Relaxed structures: Cs2SnHgBr6

One point defect at a time was put into Cs2SnHgBr6: Cs vacancy; Hg-on-Cs antisite; Br interstitial. The perfect cell has 30 atoms. Its lattice was held, and the atoms relaxed.

Cs2SnHgBr6 (R-3), relaxed in PBEsol:
{"group": "R-3", "cell": {"a": 7.999, "c": 19.335}, "sites": [["Br", "18f", 0.0028, 0.471, 0.7488], ["Cs", "6c", 0, 0, 0.2496], ["Hg", "3a", 0, 0, 0], ["Sn", "3b", 0, 0, 0.5]]}

A neutral Cs vacancy in Cs2SnHgBr6 (R-3), 30-atom cell, relaxed in PBEsol:
29
Lattice="-3.9997 6.9276 0 3.9997 6.9276 0 0 0 -19.3352" pbc="T T T"
Hg 0 0 -19.221
Br 0.001 2.396 -17.788
Br -1.925 5.729 -17.788
Br 1.924 5.73 -17.788
Cs 0 9.237 -17.575
Sn 0 4.618 -16.061
Br -1.984 3.473 -14.533
Br 1.984 3.473 -14.533
Br 0 6.909 -14.533
Hg 0 9.237 -12.956
Cs 0 4.618 -11.445
Br -1.957 8.11 -11.174
Br 1.954 8.105 -11.174
Br 0.003 11.495 -11.174
Sn 0 0 -9.743
Br -0.003 2.285 -8.073
Br -2.019 5.788 -8.073
Br 2.022 5.782 -8.073
Cs 0 9.237 -8.058
Hg 0 4.618 -6.469
Br -2.001 3.467 -4.874
Br 1.998 3.462 -4.874
Br 0.003 6.927 -4.874
Cs 0 0 -4.816
Sn 0 9.237 -3.184
Cs 0 4.618 -1.562
Br -2.016 8.071 -1.589
Br 2.017 8.074 -1.589
Br -0.001 11.566 -1.589

A neutral Hg-on-Cs antisite in Cs2SnHgBr6 (R-3), 30-atom cell, relaxed in PBEsol:
30
Lattice="-3.9997 6.9276 0 3.9997 6.9276 0 0 0 -19.3352" pbc="T T T"
Hg 0 0 -19.228
Br -0.033 2.388 -17.756
Br 1.948 5.705 -17.756
Br -1.915 5.763 -17.756
Cs 0 9.237 -17.584
Sn 0 4.618 -16.063
Br -1.989 3.489 -14.528
Br 1.973 3.46 -14.528
Br 0.017 6.906 -14.528
Hg 0 0 -14.445
Hg 0 9.237 -12.957
Cs 0 4.618 -11.434
Br -1.944 8.091 -11.198
Br 1.964 8.127 -11.198
Br -0.021 11.493 -11.198
Sn 0 0 -9.759
Br 0.029 2.29 -8.098
Br -2.031 5.757 -8.098
Br 2.002 5.808 -8.098
Cs 0 9.237 -8.062
Hg 0 4.618 -6.479
Br -1.965 3.411 -4.898
Br 2.028 3.521 -4.898
Br -0.064 6.924 -4.898
Cs 0 0 -4.815
Sn 0 9.237 -3.188
Cs 0 4.618 -1.56
Br 1.986 8.02 -1.563
Br -2.047 8.125 -1.563
Br 0.061 11.566 -1.563

A neutral Br interstitial in Cs2SnHgBr6 (R-3), 30-atom cell, relaxed in PBEsol:
31
Lattice="-3.9997 6.9276 0 3.9997 6.9276 0 0 0 -19.3352" pbc="T T T"
Br 0.197 2.433 -17.975
Br 2.133 5.801 -17.941
Br -1.758 5.851 -17.876
Cs 0.267 9.362 -17.826
Sn 0.188 4.665 -16.246
Cs 0.083 0.175 -15.143
Br -1.723 3.374 -14.87
Br 0.203 6.905 -14.793
Br -1.858 10.407 -14.844
Br 0.372 11.911 -12.356
Br -2.547 7.996 -11.96
Hg -0.489 9.512 -11.98
Cs -0.191 4.776 -11.9
Br 1.55 8.03 -11.083
Br -1.669 10.856 -9.725
Sn -0.286 13.296 -9.737
Br -1.914 5.316 -8.647
Br 0.196 1.834 -7.786
Cs 0.304 9.146 -7.561
Br 2.006 6.175 -7.253
Hg 0.19 4.336 -6.853
Br -1.709 3.785 -5.004
Br -1.865 10.492 -4.693
Br -0.053 7.049 -4.588
Cs -3.706 7.122 -4.553
Sn 0.217 9.386 -3.278
Cs 0.241 4.772 -1.704
Br 2.342 8.293 -1.677
Br 0.411 11.811 -1.635
Br -1.615 8.464 -1.455
Hg -3.772 7.056 -0.095
